Crystal record: ZrSnGeSiO8 (I-4)

This crystal was modelled from Hf2GeSiO8 (I-4; itself made from HfGeO4 by substitution) by replacing Hf by Zr, then replacing 50% of the Zr by Sn in an ordered pattern.

How was it computed?
VASP relaxed the cell in PBEsol, with PBE PAW potentials (O, Si, Ge_d, Zr_sv, Sn_d), a 520 eV cutoff, Gaussian smearing of 0.02 eV. That geometry also served for the hybrid HSE06@PBE (GPAW). A copy was also relaxed with the machine-learned potential MACE-MPA-0.

Computing times, on virtual CPUs of a shared server
Method | k-points | One run
PBEsol (VASP) | 6×6×6 | not given
LAK (VASP) | 6×6×6 | not given
HSE06@PBE (GPAW) | 3×3×3 | 4 min on 2 CPUs
MACE-MPA-0 | n/a | under 1 s on 1 CPU
One run is the wall time to compute the 12-atom cell from scratch, at fixed geometry with those k-points, plus any analysis of its bands, orbitals and charges, which differs between methods.

What does the calculation predict?
Property | Method and value
Band gap (eV) | PBEsol gives 2.71, HSE06@PBE gives 4.53
Formation energy (eV/atom) | PBEsol gives −2.440, MACE-MPA-0 gives −2.434
Volume per atom (Å³) | PBEsol gives 10.13, MACE-MPA-0 gives 10.58
Bulk modulus (GPa) | MACE-MPA-0 gives 191
Harmonic-mean electron mass (m_e) | PBEsol gives 0.369

In PBEsol the gap is direct; the valence edge is mainly O p.

What is known of its stability?
At 0 K, MACE-MPA-0 finds no imaginary vibration in a supercell of 48 atoms. Its PBEsol energy of mixing from Zr2GeSiO8 and Sn2GeSiO8 in the I-4 structure is −6 meV/atom.

Where are the atoms?
data_ZrSnGeSiO8
_symmetry_space_group_name_H-M 'I-4'
_symmetry_Int_Tables_number 82
_cell_length_a 4.772
_cell_length_b 4.772
_cell_length_c 10.677
_cell_angle_alpha 90
_cell_angle_beta 90
_cell_angle_gamma 90
loop_
_atom_site_label
_atom_site_fract_x
_atom_site_fract_y
_atom_site_fract_z
O1 0.1744 0.2526 0.3277
O2 0.2776 0.173 0.0807
Si1 0 0.5 0.25
Ge1 0 0 0
Sn1 0 0 0.5
Zr1 0.5 0 0.25